Cs2Li2Cd2Te3Se (C2)

This crystal was modelled from CsLiCdTe2 (I-4m2) by replacing 25% of the Te by Se in an ordered pattern.

How was it computed?
We optimised the atoms and lattice with plane-wave HSE06, keeping the symmetry. For comparison we relaxed it with r2SCAN and the machine-learned potential PET-OMat-S.

Computing times, on virtual CPUs of a shared AMD EPYC server
Method | k-points | One run
HSE06 | 4×4×4 | 93 s on 4 CPUs
r2SCAN | 4×4×4 | 1.8 min on 1 CPU
PET-OMat-S | n/a | under 1 s on 1 CPU
One run is the wall time to compute the 10-atom cell from scratch, at fixed geometry with those k-points, plus any analysis of its bands, orbitals and charges, which differs between methods.

Spin-orbit coupling is left out of the properties listed below, though the crystal holds Te.

What does the calculation predict?
Band gap (eV): HSE06 gives 2.37, r2SCAN gives 2.04
Formation energy (eV/atom): HSE06 gives −1.071, r2SCAN gives −1.116, PET-OMat-S gives −0.951
Volume per atom (Å³): HSE06 gives 33.30, r2SCAN gives 33.15, PET-OMat-S gives 34.02
Bulk modulus (GPa): PET-OMat-S gives 18
Harmonic-mean electron mass (m_e): r2SCAN gives 0.214

In HSE06 the gap is direct in this ordered cell.

What is known of its stability?
At 0 K, HSE06 finds no imaginary vibration at the zone centre. Its HSE06 energy of mixing from CsLiCdTe2 and CsLiCdSe2 in the I-4m2 structure is +6 meV/atom.

Where are the atoms?
The crystal is monoclinic (C2). Its primitive cell in extended XYZ format, in Å:
10
Lattice="4.6225 4.5863 0 4.6245 -4.5882 0 -2.3113 -2.2931 -7.8504" pbc="T T T"
Li 4.543 -2.296 -3.857
Li 0.082 -2.292 -3.857
Cd 2.313 -4.55 -3.906
Cd 2.311 -0.038 -3.906
Se 2.312 -2.294 -2.426
Te 2.311 2.293 -2.241
Te 0 0 -5.564
Te 4.624 -0.001 -5.572
Cs 0 0 -0.027
Cs 4.624 -0.001 -0.046